Relaxed structures: Mn2CoAl

In Mn2CoAl, one Al atom in 8 was replaced by Cd, Hg or Pb. All runs used one cell of 32 atoms, in which the atoms and the lattice relaxed.

Cd substituting for Al in Mn2CoAl (F-43m), 1 in 8, spin-polarized, relaxed in r2SCAN (doubtful: the run may have ended in a false, metastable or unconverged electronic or spin state):
{"group": "F-43m", "cell": {"a": 11.849}, "sites": [["Al", "4b", 0, 0, 0.5], ["Al", "24g", 0.0005, 0.25, 0.75], ["Cd", "4a", 0, 0, 0], ["Co", "16e", 0.1255, 0.1255, 0.3745], ["Co", "16e", 0.1304, 0.1304, 0.8696], ["Mn", "4c", 0.25, 0.25, 0.25], ["Mn", "4d", 0.25, 0.25, 0.75], ["Mn", "16e", 0.1264, 0.1264, 0.6264], ["Mn", "16e", 0.1274, 0.1274, 0.1274], ["Mn", "24f", 0, 0, 0.2514]]}

Cd substituting for Al in Mn2CoAl (F-43m), 1 in 8, spin-polarized, relaxed in PBEsol (doubtful):
{"group": "F-43m", "cell": {"a": 11.374}, "sites": [["Al", "4b", 0, 0, 0.5], ["Al", "24g", 0.0007, 0.25, 0.75], ["Cd", "4a", 0, 0, 0], ["Co", "16e", 0.1246, 0.1246, 0.3754], ["Co", "16e", 0.1287, 0.1287, 0.8713], ["Mn", "4c", 0.25, 0.25, 0.25], ["Mn", "4d", 0.25, 0.25, 0.75], ["Mn", "16e", 0.1244, 0.1244, 0.6244], ["Mn", "16e", 0.1284, 0.1284, 0.1284], ["Mn", "24f", 0, 0, 0.2513]]}

Cd substituting for Al in Mn2CoAl (F-43m), 1 in 8, spin-polarized, relaxed in r2SCAN+rVV10 (doubtful: the run may have ended in a false, metastable or unconverged electronic or spin state):
{"group": "F-43m", "cell": {"a": 11.818}, "sites": [["Al", "4b", 0, 0, 0.5], ["Al", "24g", 0.0001, 0.25, 0.75], ["Cd", "4a", 0, 0, 0], ["Co", "16e", 0.1255, 0.1255, 0.3745], ["Co", "16e", 0.1303, 0.1303, 0.8697], ["Mn", "4c", 0.25, 0.25, 0.25], ["Mn", "4d", 0.25, 0.25, 0.75], ["Mn", "16e", 0.1266, 0.1266, 0.6266], ["Mn", "16e", 0.1271, 0.1271, 0.1271], ["Mn", "24f", 0, 0, 0.2517]]}

Hg substituting for Al in Mn2CoAl (F-43m), 1 in 8, spin-polarized, relaxed in r2SCAN (doubtful: the run may have ended in a false, metastable or unconverged electronic or spin state):
{"group": "F-43m", "cell": {"a": 11.852}, "sites": [["Al", "4b", 0, 0, 0.5], ["Al", "24g", 0.0001, 0.25, 0.75], ["Co", "16e", 0.1255, 0.1255, 0.3745], ["Co", "16e", 0.1313, 0.1313, 0.8687], ["Hg", "4a", 0, 0, 0], ["Mn", "4c", 0.25, 0.25, 0.25], ["Mn", "4d", 0.25, 0.25, 0.75], ["Mn", "16e", 0.1268, 0.1268, 0.6268], ["Mn", "16e", 0.1272, 0.1272, 0.1272], ["Mn", "24f", 0, 0, 0.2522]]}

Hg substituting for Al in Mn2CoAl (F-43m), 1 in 8, spin-polarized, relaxed in PBEsol (doubtful):
{"group": "F-43m", "cell": {"a": 11.389}, "sites": [["Al", "4b", 0, 0, 0.5], ["Al", "24g", 0.0008, 0.25, 0.75], ["Co", "16e", 0.1245, 0.1245, 0.3755], ["Co", "16e", 0.1293, 0.1293, 0.8707], ["Hg", "4a", 0, 0, 0], ["Mn", "4c", 0.25, 0.25, 0.25], ["Mn", "4d", 0.25, 0.25, 0.75], ["Mn", "16e", 0.1244, 0.1244, 0.6244], ["Mn", "16e", 0.129, 0.129, 0.129], ["Mn", "24f", 0, 0, 0.2517]]}

Hg substituting for Al in Mn2CoAl (F-43m), 1 in 8, spin-polarized, relaxed in r2SCAN+rVV10 (doubtful: the run may have ended in a false, metastable or unconverged electronic or spin state):
{"group": "F-43m", "cell": {"a": 11.821}, "sites": [["Al", "4b", 0, 0, 0.5], ["Al", "24g", 0.0003, 0.25, 0.25], ["Co", "16e", 0.1254, 0.1254, 0.3746], ["Co", "16e", 0.1312, 0.1312, 0.8688], ["Hg", "4a", 0, 0, 0], ["Mn", "4c", 0.25, 0.25, 0.25], ["Mn", "4d", 0.25, 0.25, 0.75], ["Mn", "16e", 0.127, 0.127, 0.127], ["Mn", "16e", 0.127, 0.127, 0.627], ["Mn", "24f", 0, 0, 0.2524]]}

Pb substituting for Al in Mn2CoAl (F-43m), 1 in 8, spin-polarized, relaxed in r2SCAN (doubtful: the run may have ended in a false, metastable or unconverged electronic or spin state):
{"group": "F-43m", "cell": {"a": 11.916}, "sites": [["Al", "4b", 0, 0, 0.5], ["Al", "24g", 0.0014, 0.25, 0.75], ["Co", "16e", 0.1258, 0.1258, 0.3742], ["Co", "16e", 0.1298, 0.1298, 0.8702], ["Mn", "4c", 0.25, 0.25, 0.25], ["Mn", "4d", 0.25, 0.25, 0.75], ["Mn", "16e", 0.1261, 0.1261, 0.6261], ["Mn", "16e", 0.1299, 0.1299, 0.1299], ["Mn", "24f", 0, 0, 0.2528], ["Pb", "4a", 0, 0, 0]]}

Pb substituting for Al in Mn2CoAl (F-43m), 1 in 8, spin-polarized, relaxed in PBEsol (doubtful):
{"group": "F-43m", "cell": {"a": 11.402}, "sites": [["Al", "4b", 0, 0, 0.5], ["Al", "24g", 0.0006, 0.25, 0.75], ["Co", "16e", 0.1248, 0.1248, 0.3752], ["Co", "16e", 0.1292, 0.1292, 0.8708], ["Mn", "4c", 0.25, 0.25, 0.25], ["Mn", "4d", 0.25, 0.25, 0.75], ["Mn", "16e", 0.1246, 0.1246, 0.6246], ["Mn", "16e", 0.1297, 0.1297, 0.1297], ["Mn", "24f", 0, 0, 0.2544], ["Pb", "4a", 0, 0, 0]]}

Pb substituting for Al in Mn2CoAl (F-43m), 1 in 8, spin-polarized, relaxed in r2SCAN+rVV10 (doubtful: the run may have ended in a false, metastable or unconverged electronic or spin state):
{"group": "F-43m", "cell": {"a": 11.881}, "sites": [["Al", "4b", 0, 0, 0.5], ["Al", "24g", 0.0013, 0.25, 0.75], ["Co", "16e", 0.1258, 0.1258, 0.3742], ["Co", "16e", 0.1297, 0.1297, 0.8703], ["Mn", "4c", 0.25, 0.25, 0.25], ["Mn", "4d", 0.25, 0.25, 0.75], ["Mn", "16e", 0.1261, 0.1261, 0.6261], ["Mn", "16e", 0.1299, 0.1299, 0.1299], ["Mn", "24f", 0, 0, 0.2528], ["Pb", "4a", 0, 0, 0]]}
